Relaxed structures: GaAlNP

Hydrostatic pressure was applied to GaAlNP. The atoms and the lattice relaxed at each pressure.

GaAlNP (R3m), at 2.5 GPa, relaxed in PBE (VASP):
{"group": "R3m", "cell": {"a": 3.517, "c": 17.445}, "sites": [["Al", "3a", 0, 0, 0.5147], ["Ga", "3a", 0, 0, 0.9894], ["N", "3a", 0, 0, 0.6226], ["P", "3a", 0, 0, 0.1234]]}

GaAlNP (R3m), at 5 GPa, relaxed in PBE (VASP):
{"group": "R3m", "cell": {"a": 3.487, "c": 17.358}, "sites": [["Al", "3a", 0, 0, 0.5148], ["Ga", "3a", 0, 0, 0.9893], ["N", "3a", 0, 0, 0.6228], ["P", "3a", 0, 0, 0.123]]}

GaAlNP (R3m), at 10 GPa, relaxed in PBE (VASP):
{"group": "R3m", "cell": {"a": 3.436, "c": 17.206}, "sites": [["Al", "3a", 0, 0, 0.4848], ["Ga", "3a", 0, 0, 0.0108], ["N", "3a", 0, 0, 0.3768], ["P", "3a", 0, 0, 0.8776]]}
